Relaxed structures: PtAu3

Films of PtAu3 with (11-20) faces were cut to different thicknesses. Each has the bulk's composition, and bare surfaces. Indices refer to the conventional cell of the ordered crystal (R-3m). On the cubic axes of the simpler crystal in which Pt and Au aren't told apart, (11-20) is of the type {110}. The in-plane lattice was held at the bulk's, and all atoms relaxed.

PtAu3 (R-3m), relaxed in r2SCAN:
{"group": "R-3m", "cell": {"a": 2.852, "c": 28.766}, "sites": [["Au", "3b", 0, 0, 0.5], ["Au", "6c", 0, 0, 0.2516], ["Pt", "3a", 0, 0, 0]]}

PtAu3 (R-3m), relaxed in PBEsol:
{"group": "R-3m", "cell": {"a": 2.834, "c": 28.382}, "sites": [["Au", "3b", 0, 0, 0.5], ["Au", "6c", 0, 0, 0.2514], ["Pt", "3a", 0, 0, 0]]}

The (11-20) surface of PtAu3 (R-3m), 4.3 Å film, relaxed in r2SCAN:
12
Lattice="9.7294 0.0111 0 -0.8417 4.8679 0 0 0 15.8335" pbc="T T F"
Au 4.865 0.006 6.507
Au 2.149 1.285 6.51
Au 6.739 3.594 6.51
Pt -0.421 2.434 6.662
Pt 0 0 7.917
Au 7.103 1.128 7.917
Au 4.444 2.44 7.917
Au 1.785 3.752 7.917
Pt -0.421 2.434 9.172
Au 4.865 0.006 9.327
Au 2.149 1.285 9.323
Au 6.739 3.594 9.323

The (11-20) surface of PtAu3 (R-3m), 4.3 Å film, relaxed in PBEsol:
12
Lattice="9.6011 -0.0001 0 -0.8362 4.8361 0 0 0 15.8335" pbc="T T F"
Au 4.801 0 6.52
Au 2.13 1.268 6.522
Au 6.634 3.568 6.522
Pt -0.418 2.418 6.652
Pt 0 0 7.917
Au 7.012 1.124 7.917
Au 4.382 2.418 7.917
Au 1.753 3.712 7.917
Pt -0.418 2.418 9.182
Au 4.801 0 9.314
Au 2.13 1.268 9.311
Au 6.634 3.568 9.311

The (11-20) surface of PtAu3 (R-3m), 5.7 Å film, relaxed in r2SCAN:
16
Lattice="9.7294 0.0111 0 -0.8417 4.8679 0 0 0 17.2502" pbc="T T F"
Au 4.865 0.006 6.594
Au 2.111 1.253 6.57
Au 6.777 3.626 6.57
Pt -0.421 2.434 6.678
Au 4.444 2.44 7.743
Au 7.106 1.169 7.763
Au 1.782 3.71 7.763
Pt 0 0 7.901
Pt -0.421 2.434 9.349
Au 4.865 0.006 9.507
Au 2.203 1.276 9.487
Au 6.685 3.603 9.487
Pt 0 0 10.572
Au 7.197 1.192 10.681
Au 4.444 2.44 10.657
Au 1.69 3.687 10.681

The (11-20) surface of PtAu3 (R-3m), 5.7 Å film, relaxed in PBEsol:
16
Lattice="9.6011 -0.0001 0 -0.8362 4.8361 0 0 0 17.2502" pbc="T T F"
Au 4.801 0 6.597
Au 2.103 1.234 6.581
Au 6.662 3.602 6.581
Pt -0.418 2.418 6.687
Au 7.008 1.163 7.793
Au 4.382 2.418 7.778
Au 1.757 3.673 7.793
Pt 0 0 7.899
Pt -0.418 2.418 9.351
Au 4.801 0 9.472
Au 2.175 1.255 9.457
Au 6.59 3.581 9.457
Pt 0 0 10.563
Au 7.08 1.184 10.669
Au 4.382 2.418 10.653
Au 1.685 3.652 10.669

The (11-20) surface of PtAu3 (R-3m), 7.1 Å film, relaxed in r2SCAN:
20
Lattice="9.7294 0.0111 0 -0.8417 4.8679 0 0 0 18.667" pbc="T T F"
Au 4.865 0.006 6.472
Au 2.118 1.26 6.511
Au 6.77 3.619 6.511
Pt -0.421 2.434 6.75
Au 4.444 2.44 7.749
Au 7.089 1.145 7.792
Au 1.799 3.734 7.792
Pt 0 0 7.921
Au 4.865 0.006 9.333
Au 2.219 1.297 9.333
Pt -0.421 2.434 9.333
Au 6.668 3.582 9.333
Pt 0 0 10.745
Au 7.089 1.145 10.875
Au 4.444 2.44 10.918
Au 1.799 3.734 10.875
Pt -0.421 2.434 11.917
Au 4.865 0.006 12.195
Au 2.118 1.26 12.156
Au 6.77 3.619 12.156

The (11-20) surface of PtAu3 (R-3m), 7.1 Å film, relaxed in PBEsol:
20
Lattice="9.6011 -0.0001 0 -0.8362 4.8361 0 0 0 18.667" pbc="T T F"
Au 4.801 0 6.502
Au 2.103 1.239 6.533
Au 6.661 3.597 6.533
Pt -0.418 2.418 6.747
Au 6.995 1.142 7.821
Au 4.382 2.418 7.778
Au 1.77 3.694 7.821
Pt 0 0 7.931
Au 4.801 0 9.333
Au 2.19 1.277 9.333
Pt -0.418 2.418 9.333
Au 6.575 3.559 9.333
Pt 0 0 10.736
Au 6.995 1.142 10.846
Au 1.77 3.694 10.846
Au 4.382 2.418 10.889
Pt -0.418 2.418 11.92
Au 2.103 1.239 12.133
Au 6.661 3.597 12.133
Au 4.801 0 12.165

The (11-20) surface of PtAu3 (R-3m), 8.5 Å film, relaxed in r2SCAN:
24
Lattice="9.7294 0.0111 0 -0.8417 4.8679 0 0 0 20.0837" pbc="T T F"
Au 4.865 0.006 6.49
Au 2.112 1.256 6.522
Au 6.776 3.623 6.522
Pt -0.421 2.434 6.773
Au 4.444 2.44 7.723
Au 7.088 1.152 7.77
Au 1.8 3.728 7.77
Pt 0 0 7.978
Au 4.865 0.006 9.351
Au 2.213 1.28 9.361
Pt -0.421 2.434 9.379
Au 6.675 3.599 9.361
Pt 0 0 10.705
Au 7.095 1.165 10.723
Au 4.444 2.44 10.733
Au 1.792 3.714 10.723
Pt -0.421 2.434 12.105
Au 2.221 1.294 12.314
Au 6.667 3.586 12.314
Au 4.865 0.006 12.36
Pt 0 0 13.31
Au 7.197 1.189 13.562
Au 4.444 2.44 13.593
Au 1.691 3.69 13.562

The (11-20) surface of PtAu3 (R-3m), 8.5 Å film, relaxed in PBEsol:
24
Lattice="9.6011 -0.0001 0 -0.8362 4.8361 0 0 0 20.0837" pbc="T T F"
Au 4.801 0 6.52
Au 2.101 1.233 6.546
Au 6.664 3.603 6.546
Pt -0.418 2.418 6.775
Au 6.994 1.151 7.807
Au 4.382 2.418 7.766
Au 1.771 3.685 7.807
Pt 0 0 7.971
Au 4.801 0 9.352
Au 2.18 1.258 9.359
Pt -0.418 2.418 9.384
Au 6.585 3.578 9.359
Pt 0 0 10.699
Au 7.003 1.16 10.725
Au 4.382 2.418 10.732
Au 1.762 3.676 10.725
Pt -0.418 2.418 12.113
Au 4.801 0 12.318
Au 2.189 1.267 12.277
Au 6.576 3.569 12.277
Pt 0 0 13.309
Au 7.082 1.185 13.538
Au 1.683 3.651 13.538
Au 4.382 2.418 13.564
